Ta4CrMo (Amm2)

This crystal was built from Nb5Mo (Cmmm) by replacing 80% of the Nb by Ta in an ordered pattern, then replacing Nb by Cr.

VASP relaxed the cell in r2SCAN, with PBE PAW potentials (Cr, Mo_sv, Ta_pv), a 500 eV cutoff, Gaussian smearing of 0.1 eV. A copy was also relaxed with PBEsol (GPAW) and the machine-learned potential MACE-MPA-0.

Computing times, on virtual CPUs of a shared Intel Xeon server
Method | k-points | One run
r2SCAN (VASP) | 11×8×11 | not given
PBEsol (GPAW) | 11×8×11 | 4.3 min on 8 CPUs
TM (VASP) | 11×8×11 | not given
MACE-MPA-0 | n/a | under 1 s on 1 CPU
One run is the wall time to compute the 6-atom cell from scratch, at fixed geometry with those k-points, plus any analysis of its bands, orbitals and charges, which differs between methods.

The properties listed below are for a state with no moment on Cr. The density of states is a broadened average over interpolated bands, and can be 20% or more from the value at the Fermi level itself.

data_Ta4CrMo
_symmetry_space_group_name_H-M 'Amm2'
_symmetry_Int_Tables_number 38
_cell_length_a 4.619
_cell_length_b 3.195
_cell_length_c 13.451
_cell_angle_alpha 90
_cell_angle_beta 90
_cell_angle_gamma 90
loop_
_atom_site_label
_atom_site_fract_x
_atom_site_fract_y
_atom_site_fract_z
Ta1 0 0 0.992
Ta2 0 0 0.679
Cr1 0 0 0.3325
Ta3 0.5 0 0.8365
Ta4 0.5 0 0.1614
Mo1 0.5 0 0.4987

Property | Method and value
Formation energy (eV/atom) | r2SCAN gives −0.014, MACE-MPA-0 gives −0.059
Volume per atom (Å³) | r2SCAN gives 16.54, PBEsol gives 16.19, MACE-MPA-0 gives 16.65
Bulk modulus (GPa) | MACE-MPA-0 gives 246
Density of states at E_F (states/eV per atom) | r2SCAN gives 0.82, PBEsol gives 0.90

It has no band gap in r2SCAN, and the states at the Fermi level are mainly Ta d and Cr d.

At 0 K, MACE-MPA-0 finds no imaginary vibration in a supercell of 24 atoms.